Relaxed structures from a DFT study of Zr on Mg's site in MgF2 (P42/mnm)

They can include metastable forms and reference structures, such as a clean host or a free molecule. Learned potentials proposed many of the starting structures, and made any amorphous part.

A periodic cell (F52Mg25Zr, charge -1, net moment 1 μB), relaxed in HSE06:
78
Lattice="9.2388 0 -3.0447 0 4.6194 -9.1341 4.6194 9.2388 0" pbc="T T T"
F 8.199 9.947 -10.787
Mg 11.537 11.616 -10.652
F 10.193 13.045 -10.686
F 8.277 5.57 -10.591
Mg 6.879 6.974 -10.638
F 10.168 8.438 -10.576
F 8.421 11.832 -9.28
F 3.231 7.927 -9.151
F 6.003 10.745 -9.156
F 7.733 3.307 -9.071
Mg 4.481 4.56 -9.127
Zr 0.371 4.802 -9.105
F 5.973 6.037 -9.131
F 10.597 6.032 -9.055
F 7.808 7.863 -9.113
Mg 4.599 9.309 -9.146
Mg 9.175 9.355 -9.136
F 10.691 10.634 -9.132
Mg 9.157 4.677 -9.02
F 2.306 4.147 -8.877
Mg 2.212 6.926 -7.683
Mg 6.984 11.628 -7.661
F 5.485 3.743 -7.57
F 3.795 5.658 -7.557
Mg 6.864 6.965 -7.611
Mg 11.525 6.998 -7.635
F 5.521 8.396 -7.636
F 10.121 8.389 -7.618
F 3.719 10.236 -7.628
F 12.927 10.197 -7.65
Mg 11.497 11.582 -7.605
F 8.268 5.58 -7.549
F 8.248 10.095 -7.53
F 5.323 12.803 -7.324
F 7.811 3.249 -6.085
F 3.211 3.279 -6.102
Mg 4.602 4.692 -6.073
Mg 9.214 4.679 -6.069
F 6.018 6.049 -6.064
F 10.604 6.099 -6.096
F 7.826 7.835 -6.072
F 3.197 7.881 -6.109
Mg 9.213 9.238 -6.079
Mg 4.598 9.287 -6.128
F 6.048 10.645 -6.094
F 10.614 10.659 -6.087
Mg 6.895 2.344 -4.581
Mg 2.298 2.355 -4.582
F 5.5 3.742 -4.565
F 10.183 3.815 -4.637
Mg 6.923 6.942 -4.557
Mg 11.528 6.972 -4.567
F 5.508 8.339 -4.628
F 10.139 8.369 -4.571
F 8.332 10.184 -4.569
F 12.937 10.163 -4.621
F 0.875 3.752 -4.518
F 8.307 5.527 -4.542
F 3.684 5.574 -4.547
F 1.371 1.42 -3.14
F 6.007 1.449 -3.059
F 7.845 3.164 -3.073
Mg 9.29 4.542 -3.056
F 6.005 6.029 -3.068
F 7.885 7.833 -3.064
F 3.184 7.898 -3.068
F 12.412 7.891 -3.065
Mg 4.605 9.27 -3.142
F 3.205 3.23 -3.037
Mg 4.58 4.644 -3.042
F 10.612 6.055 -3.036
Mg 9.245 9.282 -3.048
F 5.569 8.283 -1.76
F 3.717 0.922 -1.556
Mg 2.21 2.274 -1.457
F 5.526 3.776 -1.525
F 3.7 5.595 -1.539
Mg 7.028 6.888 -1.549

A periodic cell (F52Mg25Zr, charge -2, net moment 2 μB), relaxed in HSE06:
78
Lattice="9.2388 0 -3.0447 0 4.6194 -9.1341 4.6194 9.2388 0" pbc="T T T"
F 8.178 9.928 -10.847
F 10.19 13.041 -10.675
Mg 6.885 6.973 -10.637
Mg 11.553 11.624 -10.649
F 8.207 5.563 -10.511
F 10.168 8.48 -10.524
F 8.476 11.716 -9.316
F 6.032 10.697 -9.154
F 7.74 3.306 -9.056
Mg 4.427 4.562 -9.119
Mg 9.177 4.68 -9.054
Zr 0.366 4.853 -9.112
F 5.945 6.058 -9.121
F 7.787 7.904 -9.105
F 3.25 7.959 -9.145
Mg 4.611 9.311 -9.14
Mg 9.137 9.443 -9.145
F 10.73 10.633 -9.123
F 10.597 6.044 -9.004
F 2.423 4.089 -8.862
Mg 2.172 6.912 -7.696
Mg 6.951 11.656 -7.667
F 5.465 3.741 -7.581
F 8.269 5.586 -7.565
Mg 6.863 6.966 -7.618
Mg 11.523 7.025 -7.633
F 5.525 8.397 -7.615
F 10.11 8.421 -7.619
F 3.735 10.243 -7.619
F 12.932 10.193 -7.635
Mg 11.504 11.588 -7.601
F 3.813 5.689 -7.526
F 8.22 10.108 -7.497
F 5.326 12.751 -7.303
F 3.211 3.281 -6.093
F 7.796 3.277 -6.094
Mg 4.598 4.696 -6.072
Mg 9.213 4.696 -6.087
F 6.035 6.037 -6.062
F 10.599 6.122 -6.098
F 7.83 7.83 -6.069
F 3.198 7.893 -6.098
Mg 9.208 9.243 -6.079
Mg 4.596 9.288 -6.114
F 6.053 10.627 -6.071
F 10.583 10.684 -6.101
F 10.209 3.849 -4.682
F 12.865 10.162 -4.718
Mg 6.901 2.336 -4.588
Mg 2.301 2.358 -4.582
F 5.489 3.732 -4.577
F 8.322 5.53 -4.551
Mg 6.932 6.932 -4.551
Mg 11.539 6.971 -4.561
F 5.51 8.324 -4.626
F 10.143 8.369 -4.575
F 8.338 10.179 -4.564
F 0.876 3.757 -4.522
F 3.688 5.581 -4.541
F 1.381 1.412 -3.17
F 6.007 1.444 -3.066
F 7.788 3.2 -3.087
Mg 9.314 4.48 -3.059
F 6.012 6.003 -3.088
F 7.894 7.83 -3.067
F 3.183 7.89 -3.072
F 12.412 7.873 -3.064
Mg 4.623 9.261 -3.113
F 3.211 3.23 -3.048
Mg 4.583 4.636 -3.043
F 10.617 6.046 -3.032
Mg 9.256 9.277 -3.045
F 5.561 8.209 -1.785
F 3.744 0.935 -1.576
F 5.52 3.769 -1.527
F 3.71 5.596 -1.544
Mg 7.02 6.89 -1.543
Mg 2.189 2.254 -1.431

A periodic cell (F52Mg25Zr, charge -1, net moment 3 μB), relaxed in HSE06:
78
Lattice="9.2388 0 -3.0447 0 4.6194 -9.1341 4.6194 9.2388 0" pbc="T T T"
Mg 6.891 6.901 -10.649
F 10.138 8.307 -10.641
F 8.338 10.138 -10.645
Mg 11.459 11.481 -10.581
F 10.08 12.912 -10.597
F 8.079 5.411 -10.364
F 1.686 6.088 -9.242
F 6.07 10.612 -9.155
Mg 4.577 4.649 -9.125
F 10.627 6.027 -9.099
F 5.917 6.085 -9.086
F 7.808 7.833 -9.127
F 3.265 7.911 -9.136
Mg 9.208 9.2 -9.126
Mg 4.638 9.281 -9.141
F 10.595 10.586 -9.077
F 12.411 12.401 -9.069
F 7.855 12.452 -9.108
Mg 9.204 4.603 -9.038
F 12.942 10.142 -7.67
F 5.516 3.721 -7.619
F 3.711 5.535 -7.569
Mg 2.311 6.925 -7.621
Mg 6.912 6.931 -7.606
F 10.135 8.317 -7.602
F 5.539 8.351 -7.617
F 8.316 10.126 -7.611
F 3.702 10.151 -7.605
Mg 6.923 11.537 -7.61
Mg 11.525 11.537 -7.582
F 8.322 5.549 -7.546
F 0.886 3.554 -7.295
F 3.272 3.19 -6.09
F 7.781 3.29 -6.11
Mg 4.635 4.615 -6.088
Mg 9.242 4.617 -6.06
F 6.022 6.022 -6.083
F 10.648 6.016 -6.078
F 3.215 7.842 -6.1
F 7.841 7.835 -6.095
Mg 4.622 9.24 -6.118
Mg 9.228 9.242 -6.09
F 6.082 10.567 -6.068
F 10.591 10.667 -6.088
F 12.976 10.303 -4.882
Mg 2.338 2.321 -4.596
Mg 6.94 2.32 -4.569
F 5.547 3.731 -4.567
F 10.161 3.707 -4.573
F 3.727 5.54 -4.576
F 8.324 5.505 -4.561
Mg 2.312 6.929 -4.567
Mg 6.951 6.927 -4.571
Mg 11.553 6.933 -4.557
F 5.541 8.308 -4.632
F 10.152 8.323 -4.609
F 8.347 10.137 -4.559
F 0.921 3.716 -4.508
F 6.008 1.405 -3.07
F 1.451 1.458 -3.11
F 3.267 3.271 -3.1
Mg 4.655 4.658 -3.052
F 6.055 6.024 -3.051
F 3.236 7.831 -3.08
F 7.947 7.772 -3.092
Mg 9.285 9.208 -3.052
Mg 4.659 9.255 -3.14
F 7.795 3.243 -3.023
Mg 9.226 4.576 -3.037
F 10.598 5.947 -3.042
F 12.174 7.772 -2.934
F 5.787 8.447 -1.817
F 3.782 0.946 -1.581
Mg 2.403 2.376 -1.597
F 5.524 3.719 -1.534
F 3.724 5.55 -1.537
Mg 6.972 6.956 -1.529
Zr 0.007 0 -0.003

A periodic cell (F52Mg25Zr, charge +2), relaxed in DD-RSH-CAM:
78
Lattice="9.2388 0 -3.0447 0 4.6194 -9.1341 4.6194 9.2388 0" pbc="T T T"
F 10.176 8.296 -10.66
F 10.142 12.937 -10.657
F 8.337 5.515 -10.627
Mg 6.829 7.019 -10.633
F 8.368 10.074 -10.636
Mg 11.455 11.467 -10.59
F 10.637 6.007 -9.173
F 12.452 12.47 -9.167
Mg 4.636 4.627 -9.136
F 1.418 6.027 -9.139
F 6.026 6.036 -9.146
F 3.22 7.842 -9.142
F 7.84 7.797 -9.145
Mg 9.27 9.163 -9.113
Mg 4.609 9.277 -9.146
F 10.628 10.611 -9.088
F 6.001 10.725 -9.141
F 7.79 12.478 -9.146
Mg 9.241 4.613 -8.956
F 5.527 8.366 -7.653
F 12.966 10.179 -7.667
F 0.904 3.722 -7.594
F 5.511 3.716 -7.616
F 3.7 5.537 -7.636
F 8.314 5.509 -7.553
Mg 6.921 6.938 -7.597
Mg 2.413 7.006 -7.557
F 10.16 8.299 -7.591
F 8.367 10.088 -7.619
F 3.701 10.172 -7.634
Mg 7.042 11.467 -7.603
Mg 11.531 11.557 -7.6
F 3.209 3.223 -6.111
F 7.819 3.193 -6.063
Mg 4.607 4.647 -6.103
F 6.014 6.037 -6.094
F 10.626 5.99 -6.125
F 7.85 7.819 -6.083
F 3.236 7.867 -6.054
Mg 9.256 9.211 -6.076
Mg 4.646 9.266 -6.14
F 10.651 10.636 -6.068
F 6.042 10.667 -6.115
Mg 9.216 4.591 -6.038
Mg 2.333 2.3 -4.578
Mg 6.82 2.392 -4.577
F 5.496 3.77 -4.558
F 3.702 5.559 -4.587
Mg 2.312 6.929 -4.567
Mg 6.943 6.919 -4.581
Mg 11.45 6.851 -4.621
F 5.551 8.348 -4.626
F 8.353 10.142 -4.562
F 12.956 10.138 -4.593
F 0.898 3.677 -4.509
F 10.163 3.685 -4.545
F 8.335 5.49 -4.523
F 10.164 8.32 -4.543
Mg 4.625 9.241 -3.221
F 3.235 3.246 -3.091
Mg 4.591 4.696 -3.065
Zr 9.235 0.007 -3.045
F 1.414 1.385 -3.01
F 6.078 1.376 -3.033
F 7.867 3.125 -3.038
Mg 9.256 4.58 -3.032
F 10.643 6.015 -3.036
F 6.02 6.063 -3.032
F 3.228 7.848 -3.006
F 7.835 7.822 -3.031
F 12.441 7.835 -3.038
Mg 9.228 9.229 -3.042
Mg 2.41 2.391 -1.589
F 3.723 0.921 -1.522
F 5.494 3.783 -1.545
F 3.687 5.561 -1.517
Mg 7.032 6.839 -1.544
F 5.522 8.345 -1.542

A periodic cell (F52Mg25Zr, charge +1, net moment 1 μB), relaxed in DD-RSH-CAM:
78
Lattice="9.2388 0 -3.0447 0 4.6194 -9.1341 4.6194 9.2388 0" pbc="T T T"
F 10.16 8.316 -10.652
F 10.136 12.939 -10.651
Mg 6.881 6.967 -10.631
F 8.345 10.108 -10.642
Mg 11.473 11.481 -10.607
F 8.317 5.536 -10.502
Mg 4.625 4.629 -9.132
F 6.007 6.043 -9.127
F 10.654 6.032 -9.144
F 1.457 6.063 -9.137
F 7.821 7.83 -9.127
F 3.232 7.852 -9.138
Mg 9.242 9.196 -9.116
Mg 4.625 9.265 -9.147
F 10.62 10.618 -9.105
F 6.001 10.71 -9.139
F 12.433 12.449 -9.144
F 7.791 12.486 -9.14
Mg 9.238 4.616 -8.994
F 12.96 10.164 -7.666
F 5.508 3.717 -7.619
F 3.707 5.536 -7.618
F 8.321 5.518 -7.556
Mg 6.921 6.936 -7.599
Mg 2.387 6.995 -7.568
F 10.146 8.316 -7.601
F 5.526 8.36 -7.637
F 8.343 10.12 -7.616
F 3.706 10.16 -7.629
Mg 6.987 11.515 -7.594
Mg 11.531 11.552 -7.607
F 0.924 3.7 -7.457
F 3.233 3.209 -6.088
F 7.811 3.215 -6.086
Mg 4.619 4.631 -6.094
Mg 9.221 4.596 -6.051
F 6.021 6.03 -6.092
F 10.628 5.995 -6.112
F 7.842 7.827 -6.086
F 3.234 7.862 -6.066
Mg 9.244 9.226 -6.084
Mg 4.642 9.261 -6.127
F 6.052 10.643 -6.092
F 10.63 10.648 -6.09
F 12.939 10.158 -4.72
Mg 2.332 2.305 -4.571
Mg 6.876 2.342 -4.583
F 5.52 3.737 -4.562
F 3.717 5.541 -4.578
Mg 2.312 6.929 -4.567
Mg 6.941 6.922 -4.579
Mg 11.476 6.863 -4.611
F 5.542 8.339 -4.621
F 10.156 8.321 -4.56
F 8.355 10.14 -4.559
F 0.903 3.693 -4.512
F 10.157 3.698 -4.549
F 8.336 5.498 -4.54
Mg 4.625 9.241 -3.182
F 3.243 3.24 -3.073
Mg 4.621 4.661 -3.062
F 6.042 6.028 -3.051
F 7.856 7.814 -3.05
F 1.431 1.409 -3.034
F 6.072 1.372 -3.037
F 7.862 3.147 -3.039
Mg 9.238 4.592 -3.032
F 10.631 6.006 -3.04
F 3.209 7.826 -3.034
F 12.406 7.794 -3.042
Mg 9.238 9.228 -3.046
F 5.547 8.321 -1.676
Mg 2.39 2.376 -1.571
F 3.727 0.918 -1.526
F 5.517 3.75 -1.536
F 3.703 5.541 -1.525
Mg 6.982 6.891 -1.547
Zr 4.623 9.239 -0.009

A periodic cell (F52Mg25Zr, net moment 2 μB), relaxed in DD-RSH-CAM:
78
Lattice="9.2388 0 -3.0447 0 4.6194 -9.1341 4.6194 9.2388 0" pbc="T T T"
Mg 6.898 6.948 -10.628
F 10.146 8.328 -10.64
F 8.331 10.116 -10.646
Mg 11.486 11.493 -10.63
F 10.126 12.942 -10.639
F 8.273 5.585 -10.414
Mg 4.611 4.634 -9.13
F 10.666 6.044 -9.123
F 1.544 6.148 -9.136
F 5.979 6.059 -9.111
F 3.268 7.887 -9.134
F 7.8 7.864 -9.11
Mg 9.23 9.213 -9.121
Mg 4.637 9.275 -9.141
F 10.618 10.622 -9.117
F 6.02 10.687 -9.135
F 12.423 12.438 -9.126
F 7.812 12.474 -9.135
Mg 9.236 4.62 -9.033
F 12.958 10.152 -7.664
F 5.508 3.721 -7.623
F 3.72 5.535 -7.597
F 8.325 5.528 -7.559
Mg 6.921 6.934 -7.603
Mg 2.368 6.985 -7.587
F 10.139 8.326 -7.604
F 5.533 8.36 -7.622
F 8.335 10.133 -7.613
F 3.714 10.151 -7.611
Mg 6.964 11.534 -7.586
Mg 11.533 11.549 -7.612
F 0.966 3.658 -7.372
F 3.261 3.192 -6.067
F 7.794 3.242 -6.106
Mg 4.628 4.622 -6.09
Mg 9.222 4.603 -6.062
F 6.026 6.029 -6.089
F 10.63 6.003 -6.102
F 7.837 7.829 -6.088
F 3.232 7.855 -6.075
Mg 9.235 9.235 -6.087
Mg 4.641 9.255 -6.115
F 6.069 10.616 -6.072
F 10.601 10.666 -6.111
F 12.896 10.201 -4.807
Mg 2.33 2.308 -4.566
Mg 6.898 2.324 -4.593
F 5.528 3.725 -4.564
F 10.149 3.707 -4.566
F 3.723 5.531 -4.574
F 8.329 5.498 -4.556
Mg 2.312 6.929 -4.566
Mg 6.942 6.924 -4.574
Mg 11.496 6.873 -4.591
F 5.537 8.33 -4.618
F 10.143 8.323 -4.58
F 8.355 10.136 -4.555
F 0.906 3.705 -4.514
F 1.44 1.42 -3.053
F 3.245 3.236 -3.061
Mg 4.632 4.645 -3.057
F 6.063 5.993 -3.068
F 3.196 7.813 -3.055
F 7.885 7.798 -3.067
Mg 4.627 9.237 -3.143
F 6.052 1.383 -3.043
F 7.843 3.17 -3.043
Mg 9.226 4.583 -3.037
F 10.595 5.971 -3.044
F 12.319 7.709 -3.04
Mg 9.252 9.223 -3.048
F 5.593 8.274 -1.764
F 3.737 0.916 -1.539
Mg 2.376 2.363 -1.548
F 5.531 3.741 -1.532
F 3.717 5.529 -1.538
Mg 6.964 6.91 -1.55
Zr 4.622 9.233 -0.011

A periodic cell (F52Mg25Zr, charge -1, net moment 1 μB), relaxed in DD-RSH-CAM:
78
Lattice="9.2388 0 -3.0447 0 4.6194 -9.1341 4.6194 9.2388 0" pbc="T T T"
F 8.227 9.959 -10.787
Mg 11.528 11.607 -10.652
F 10.172 13.031 -10.688
F 8.28 5.57 -10.574
Mg 6.878 6.973 -10.637
F 10.162 8.455 -10.575
F 8.388 11.832 -9.288
F 6.009 10.748 -9.158
Mg 4.461 4.554 -9.131
Zr 0.371 4.8 -9.099
F 5.979 6.053 -9.13
F 3.242 7.937 -9.15
F 7.789 7.867 -9.114
Mg 4.602 9.31 -9.146
Mg 9.18 9.355 -9.136
F 10.682 10.656 -9.127
F 12.356 12.529 -9.073
Mg 9.157 4.678 -9.01
F 10.598 6.049 -9.047
F 2.285 4.11 -8.869
Mg 2.231 6.954 -7.669
Mg 6.985 11.623 -7.662
F 5.47 3.744 -7.579
F 3.783 5.631 -7.553
Mg 6.864 6.968 -7.613
Mg 11.525 6.995 -7.63
F 5.513 8.403 -7.631
F 10.118 8.394 -7.611
F 3.724 10.225 -7.622
F 12.933 10.188 -7.646
Mg 11.497 11.585 -7.606
F 8.272 5.574 -7.547
F 8.27 10.099 -7.532
F 0.714 3.592 -7.303
F 7.797 3.245 -6.085
F 3.208 3.262 -6.101
Mg 4.602 4.686 -6.079
Mg 9.213 4.68 -6.068
F 6.018 6.057 -6.071
F 10.614 6.102 -6.094
F 7.816 7.835 -6.075
F 3.195 7.881 -6.097
Mg 9.213 9.24 -6.08
Mg 4.603 9.29 -6.123
F 6.051 10.655 -6.092
F 10.623 10.668 -6.086
Mg 6.896 2.342 -4.578
Mg 2.298 2.352 -4.581
F 5.495 3.747 -4.57
F 10.167 3.827 -4.639
F 8.312 5.526 -4.552
F 3.698 5.567 -4.552
Mg 6.923 6.941 -4.566
Mg 11.528 6.966 -4.566
F 5.506 8.35 -4.627
F 10.135 8.371 -4.575
F 8.339 10.172 -4.569
F 12.943 10.151 -4.623
F 0.867 3.761 -4.513
F 1.377 1.431 -3.144
F 6.014 1.445 -3.059
F 7.819 3.171 -3.072
Mg 9.281 4.542 -3.057
F 6.02 6.03 -3.075
F 7.877 7.82 -3.071
F 3.186 7.886 -3.068
F 12.407 7.859 -3.06
Mg 4.612 9.271 -3.142
F 3.202 3.234 -3.047
Mg 4.587 4.647 -3.048
F 10.621 6.051 -3.041
Mg 9.244 9.275 -3.05
F 5.58 8.294 -1.767
F 3.721 0.906 -1.563
Mg 7.032 6.875 -1.556
Mg 2.228 2.298 -1.469
F 5.518 3.782 -1.528
F 3.712 5.587 -1.542

A periodic cell (F52Mg25Zr, charge -2, net moment 2 μB), relaxed in DD-RSH-CAM:
78
Lattice="9.2388 0 -3.0447 0 4.6194 -9.1341 4.6194 9.2388 0" pbc="T T T"
F 8.186 9.927 -10.856
F 10.176 13.026 -10.681
Mg 6.884 6.97 -10.631
Mg 11.543 11.611 -10.65
F 8.221 5.578 -10.481
F 10.154 8.497 -10.527
F 8.448 11.703 -9.341
F 6.031 10.709 -9.156
Mg 4.402 4.546 -9.118
Zr 0.356 4.823 -9.104
F 5.954 6.079 -9.116
F 7.77 7.912 -9.104
F 3.273 7.974 -9.144
Mg 4.62 9.319 -9.141
Mg 9.136 9.452 -9.149
F 10.715 10.655 -9.12
F 12.358 12.527 -9.059
Mg 9.171 4.683 -9.034
F 10.594 6.059 -8.991
F 2.427 4.066 -8.835
Mg 2.196 6.942 -7.674
Mg 6.947 11.666 -7.667
F 5.45 3.737 -7.589
F 8.27 5.584 -7.554
Mg 6.863 6.974 -7.621
Mg 11.521 7.021 -7.625
F 5.521 8.408 -7.61
F 10.104 8.426 -7.612
F 3.735 10.229 -7.612
F 12.937 10.184 -7.639
Mg 11.503 11.588 -7.603
F 3.81 5.662 -7.517
F 8.242 10.121 -7.5
F 5.344 12.787 -7.265
F 3.213 3.264 -6.086
F 7.782 3.271 -6.099
Mg 4.604 4.687 -6.074
Mg 9.209 4.697 -6.084
F 6.033 6.05 -6.069
F 10.609 6.119 -6.093
F 7.819 7.834 -6.073
F 3.194 7.893 -6.084
Mg 9.206 9.249 -6.081
Mg 4.601 9.291 -6.112
F 6.054 10.639 -6.071
F 10.594 10.689 -6.102
F 10.179 3.852 -4.677
F 12.882 10.166 -4.736
Mg 6.905 2.328 -4.591
Mg 2.298 2.354 -4.584
F 5.491 3.738 -4.577
F 8.314 5.528 -4.566
Mg 6.928 6.935 -4.561
Mg 11.538 6.961 -4.562
F 5.508 8.337 -4.629
F 10.14 8.37 -4.581
F 8.347 10.168 -4.563
F 0.866 3.767 -4.509
F 3.701 5.57 -4.546
F 1.386 1.422 -3.175
F 6.02 1.436 -3.064
F 3.208 3.232 -3.058
F 7.781 3.188 -3.088
Mg 9.296 4.488 -3.061
F 6.02 6.009 -3.097
F 7.89 7.815 -3.078
F 12.397 7.833 -3.058
F 3.184 7.876 -3.071
Mg 4.626 9.26 -3.121
Mg 4.59 4.639 -3.05
F 10.62 6.039 -3.04
Mg 9.26 9.266 -3.049
F 5.584 8.232 -1.801
F 3.752 0.907 -1.58
F 3.721 5.587 -1.551
Mg 7.019 6.88 -1.554
F 5.519 3.778 -1.535
Mg 2.214 2.281 -1.446

A periodic cell (F52Mg25Zr, charge -1, net moment 3 μB), relaxed in DD-RSH-CAM:
78
Lattice="9.2388 0 -3.0447 0 4.6194 -9.1341 4.6194 9.2388 0" pbc="T T T"
Mg 6.894 6.901 -10.638
F 10.127 8.31 -10.639
F 8.336 10.129 -10.645
Mg 11.466 11.489 -10.6
F 10.077 12.923 -10.599
F 8.105 5.451 -10.323
F 1.699 6.119 -9.216
Mg 4.581 4.646 -9.125
F 10.644 6.042 -9.103
F 5.926 6.085 -9.081
F 7.801 7.842 -9.119
F 3.28 7.926 -9.141
Mg 9.209 9.209 -9.125
Mg 4.646 9.284 -9.141
F 6.075 10.626 -9.149
F 10.602 10.599 -9.097
F 12.399 12.393 -9.072
F 7.841 12.451 -9.112
Zr 4.62 13.854 -9.132
Mg 9.206 4.601 -9.032
F 12.95 10.134 -7.678
F 5.505 3.724 -7.616
F 3.722 5.53 -7.57
Mg 2.332 6.945 -7.621
Mg 6.914 6.93 -7.606
F 10.129 8.326 -7.605
F 5.539 8.361 -7.615
F 3.717 10.147 -7.604
F 8.324 10.125 -7.609
Mg 6.926 11.543 -7.597
Mg 11.524 11.536 -7.59
F 8.327 5.54 -7.542
F 0.921 3.578 -7.264
F 3.27 3.188 -6.075
F 7.778 3.275 -6.114
Mg 4.636 4.617 -6.087
Mg 9.234 4.615 -6.059
F 6.029 6.028 -6.084
F 10.647 6.019 -6.083
F 3.216 7.839 -6.095
F 7.834 7.829 -6.094
Mg 4.629 9.243 -6.119
Mg 9.227 9.241 -6.091
F 6.085 10.582 -6.063
F 10.593 10.67 -6.103
F 12.942 10.279 -4.913
Mg 2.338 2.321 -4.588
Mg 6.937 2.314 -4.581
F 5.539 3.732 -4.569
F 10.146 3.71 -4.574
F 3.734 5.531 -4.573
F 8.323 5.496 -4.563
Mg 2.312 6.929 -4.567
Mg 6.949 6.927 -4.572
Mg 11.531 6.914 -4.556
F 5.536 8.318 -4.637
F 10.141 8.328 -4.609
F 8.358 10.134 -4.562
F 0.912 3.724 -4.5
F 6.022 1.406 -3.065
F 1.463 1.465 -3.106
F 3.261 3.258 -3.081
Mg 4.654 4.648 -3.053
F 6.061 6.016 -3.059
F 3.219 7.815 -3.076
F 7.937 7.772 -3.097
Mg 9.283 9.211 -3.053
Mg 4.656 9.257 -3.147
F 7.79 3.229 -3.029
Mg 9.217 4.574 -3.037
F 10.583 5.931 -3.037
F 12.161 7.739 -2.962
F 5.762 8.41 -1.857
F 3.785 0.934 -1.578
Mg 2.397 2.369 -1.578
F 5.526 3.728 -1.534
F 3.736 5.547 -1.539
Mg 6.969 6.957 -1.54
